Relaxed structures: LiCoF4

In LiCoF4, the spins of the Co atoms were started parallel, alternating in sign from one plane of Co to the next, or absent. The atoms, the lattice and the sizes of the moments relaxed in each state.

LiCoF4 (P21/c), spins ferromagnetic, relaxed in PBE (VASP):
{"group": "P2_1/c", "cell": {"a": 5.505, "b": 4.776, "c": 5.617, "beta": 114.38}, "sites": [["Co", "2a", 0, 0, 0], ["F", "4e", 0.1454, 0.1962, 0.3487], ["F", "4e", 0.3256, 0.6773, 0.6249], ["Li", "2d", 0.5, 0, 0.5]]}

LiCoF4 (P21/c), spins alternating (001) planes, relaxed in PBE (VASP):
{"group": "P2_1/c", "cell": {"a": 5.515, "b": 4.739, "c": 5.653, "beta": 114.85}, "sites": [["Co", "2a", 0, 0, 0], ["F", "4e", 0.145, 0.7096, 0.8376], ["F", "4e", 0.3247, 0.1818, 0.1312], ["Li", "2d", 0.5, 0, 0.5]]}

LiCoF4 (P21/c), no spin, relaxed in PBE (VASP):
{"group": "P2_1/c", "cell": {"a": 5.555, "b": 4.514, "c": 5.313, "beta": 112.89}, "sites": [["Co", "2a", 0, 0, 0], ["F", "4e", 0.1379, 0.2317, 0.3202], ["F", "4e", 0.3215, 0.6829, 0.6377], ["Li", "2d", 0.5, 0, 0.5]]}
